Relaxed structures: ZrFeNiSi2

One point defect at a time was put into ZrFeNiSi2: Fe vacancy; Ni-on-Zr antisite. The perfect cell has 25 atoms. Its lattice was held, and the atoms relaxed.

ZrFeNiSi2 (I-4m2), relaxed in r2SCAN (our DFT code):
{"group": "I-4m2", "cell": {"a": 3.732, "c": 9.676}, "sites": [["Fe", "2c", 0, 0.5, 0.25], ["Ni", "2d", 0, 0.5, 0.75], ["Si", "4e", 0, 0, 0.3784], ["Zr", "2a", 0, 0, 0]]}

ZrFeNiSi2 (I-4m2), relaxed in PBEsol+SOC (our DFT code):
{"group": "I-4m2", "cell": {"a": 3.715, "c": 9.659}, "sites": [["Fe", "2c", 0, 0.5, 0.25], ["Ni", "2d", 0, 0.5, 0.75], ["Si", "4e", 0, 0, 0.3788], ["Zr", "2a", 0, 0, 0]]}

ZrFeNiSi2 (I-4m2), relaxed in r2SCAN+SOC (our DFT code):
{"group": "I-4m2", "cell": {"a": 3.732, "c": 9.676}, "sites": [["Fe", "2c", 0, 0.5, 0.25], ["Ni", "2d", 0, 0.5, 0.75], ["Si", "4e", 0, 0, 0.3784], ["Zr", "2a", 0, 0, 0]]}

A neutral Fe vacancy in ZrFeNiSi2 (I-4m2), 25-atom cell, relaxed in r2SCAN (our DFT code):
{"group": "I-4", "cell": {"a": 8.345, "c": 9.676}, "sites": [["Fe", "8g", 0.1049, 0.7989, 0.2499], ["Ni", "2c", 0, 0.5, 0.25], ["Ni", "8g", 0.101, 0.804, 0.75], ["Si", "4e", 0, 0, 0.1231], ["Si", "8g", 0.094, 0.312, 0.6299], ["Si", "8g", 0.0973, 0.2996, 0.3808], ["Zr", "2b", 0, 0, 0.5], ["Zr", "8g", 0.1024, 0.298, 0.0023]]}

A neutral Fe vacancy in ZrFeNiSi2 (I-4m2), 25-atom cell, relaxed in PBEsol (VASP):
{"group": "I-4", "cell": {"a": 8.308, "c": 9.667}, "sites": [["Fe", "8g", 0.1054, 0.7989, 0.2507], ["Ni", "2c", 0, 0.5, 0.25], ["Ni", "8g", 0.1014, 0.8049, 0.7494], ["Si", "4e", 0, 0, 0.1223], ["Si", "8g", 0.0929, 0.315, 0.6308], ["Si", "8g", 0.0972, 0.3001, 0.3824], ["Zr", "2b", 0, 0, 0.5], ["Zr", "8g", 0.1032, 0.297, 0.0027]]}

A neutral Fe vacancy in ZrFeNiSi2 (I-4m2), 25-atom cell, relaxed in PBEsol+SOC (our DFT code):
{"group": "I-4", "cell": {"a": 8.306, "c": 9.659}, "sites": [["Fe", "8g", 0.1054, 0.799, 0.2507], ["Ni", "2c", 0, 0.5, 0.25], ["Ni", "8g", 0.1014, 0.805, 0.7494], ["Si", "4e", 0, 0, 0.1224], ["Si", "8g", 0.0928, 0.3151, 0.631], ["Si", "8g", 0.0972, 0.3002, 0.3822], ["Zr", "2b", 0, 0, 0.5], ["Zr", "8g", 0.1031, 0.297, 0.0027]]}

A neutral Fe vacancy in ZrFeNiSi2 (I-4m2), 25-atom cell, relaxed in r2SCAN+SOC (our DFT code):
{"group": "I-4", "cell": {"a": 8.344, "c": 9.676}, "sites": [["Fe", "8g", 0.1049, 0.7989, 0.2498], ["Ni", "2c", 0, 0.5, 0.25], ["Ni", "8g", 0.101, 0.804, 0.75], ["Si", "4e", 0, 0, 0.123], ["Si", "8g", 0.094, 0.312, 0.6299], ["Si", "8g", 0.0973, 0.2995, 0.3808], ["Zr", "2b", 0, 0, 0.5], ["Zr", "8g", 0.1024, 0.298, 0.0023]]}

A neutral Ni-on-Zr antisite in ZrFeNiSi2 (I-4m2), 25-atom cell, relaxed in r2SCAN (our DFT code):
{"group": "I-4", "cell": {"a": 8.345, "c": 9.676}, "sites": [["Fe", "2c", 0, 0.5, 0.25], ["Fe", "8g", 0.1, 0.8006, 0.751], ["Ni", "2a", 0, 0, 0], ["Ni", "2d", 0, 0.5, 0.75], ["Ni", "8g", 0.0999, 0.7981, 0.2523], ["Si", "4e", 0, 0, 0.3789], ["Si", "8g", 0.0984, 0.2961, 0.1205], ["Si", "8g", 0.1004, 0.2961, 0.8768], ["Zr", "8g", 0.0968, 0.3014, 0.502]]}

A neutral Ni-on-Zr antisite in ZrFeNiSi2 (I-4m2), 25-atom cell, relaxed in PBEsol (VASP):
{"group": "I-4", "cell": {"a": 8.308, "c": 9.667}, "sites": [["Fe", "2c", 0, 0.5, 0.25], ["Fe", "8g", 0.0999, 0.801, 0.7513], ["Ni", "2a", 0, 0, 0], ["Ni", "2d", 0, 0.5, 0.75], ["Ni", "8g", 0.0999, 0.798, 0.2523], ["Si", "4e", 0, 0, 0.3796], ["Si", "8g", 0.0983, 0.2962, 0.1197], ["Si", "8g", 0.1008, 0.2964, 0.8774], ["Zr", "8g", 0.097, 0.3014, 0.5018]]}

A neutral Ni-on-Zr antisite in ZrFeNiSi2 (I-4m2), 25-atom cell, relaxed in PBEsol+SOC (our DFT code):
{"group": "I-4", "cell": {"a": 8.306, "c": 9.659}, "sites": [["Fe", "2c", 0, 0.5, 0.25], ["Fe", "8g", 0.0998, 0.801, 0.7513], ["Ni", "2a", 0, 0, 0], ["Ni", "2d", 0, 0.5, 0.75], ["Ni", "8g", 0.0999, 0.798, 0.2523], ["Si", "4e", 0, 0, 0.3794], ["Si", "8g", 0.0983, 0.2962, 0.1198], ["Si", "8g", 0.1009, 0.2963, 0.8773], ["Zr", "8g", 0.0967, 0.3017, 0.502]]}

A neutral Ni-on-Zr antisite in ZrFeNiSi2 (I-4m2), 25-atom cell, relaxed in r2SCAN+SOC (our DFT code):
{"group": "I-4", "cell": {"a": 8.344, "c": 9.676}, "sites": [["Fe", "2c", 0, 0.5, 0.25], ["Fe", "8g", 0.1, 0.8006, 0.7509], ["Ni", "2a", 0, 0, 0], ["Ni", "2d", 0, 0.5, 0.75], ["Ni", "8g", 0.0999, 0.7981, 0.2523], ["Si", "4e", 0, 0, 0.3789], ["Si", "8g", 0.0984, 0.2961, 0.1205], ["Si", "8g", 0.1004, 0.2961, 0.8768], ["Zr", "8g", 0.0967, 0.3015, 0.502]]}
